Relaxed structures: W2Mo3

Films of W2Mo3 with (100) faces were cut to different thicknesses. Each has the bulk's composition, and bare surfaces. Indices refer to the conventional cell of the ordered crystal (C2/m). On the cubic axes of the simpler crystal in which Mo and W aren't told apart, (100) is of the type {210}. The in-plane lattice was held at the bulk's, and all atoms relaxed.

The (100) surface of W2Mo3 (C2/m), 3.5 Å film, relaxed in PBEsol (VASP):
5
Lattice="3.1384 0 0 0 7.0268 0 0 0 15.8126" pbc="T T F"
Mo 0 5.97 6.842
W 1.569 1.351 7.161
Mo 0 3.514 7.906
W 1.569 5.676 8.652
Mo 0 1.057 8.97

The (100) surface of W2Mo3 (C2/m), 7.0 Å film, relaxed in PBEsol (VASP):
10
Lattice="3.1384 0 0 0 7.0268 0 0 0 19.3235" pbc="T T F"
Mo 0 6.418 6.694
W 1.569 1.354 7.265
Mo 0 3.467 7.907
W 1.569 5.609 8.575
Mo 0 0.7 9.375
Mo 1.569 2.814 9.948
W 0 4.933 10.749
Mo 1.569 0.047 11.417
W 0 2.161 12.058
Mo 1.569 4.124 12.63

The (100) surface of W2Mo3 (C2/m), 10.5 Å film, relaxed in PBEsol (VASP):
15
Lattice="3.1384 0 0 0 7.0268 0 0 0 22.8345" pbc="T T F"
Mo 0 6.424 6.671
W 1.569 1.348 7.3
Mo 0 3.481 7.906
W 1.569 5.6 8.574
Mo 0 0.717 9.34
Mo 1.569 2.831 9.999
W 0 4.926 10.721
Mo 1.569 0.001 11.417
W 0 2.103 12.113
Mo 1.569 4.198 12.835
Mo 0 6.312 13.494
W 1.569 1.428 14.261
Mo 0 3.548 14.929
W 1.569 5.681 15.534
Mo 0 0.605 16.163
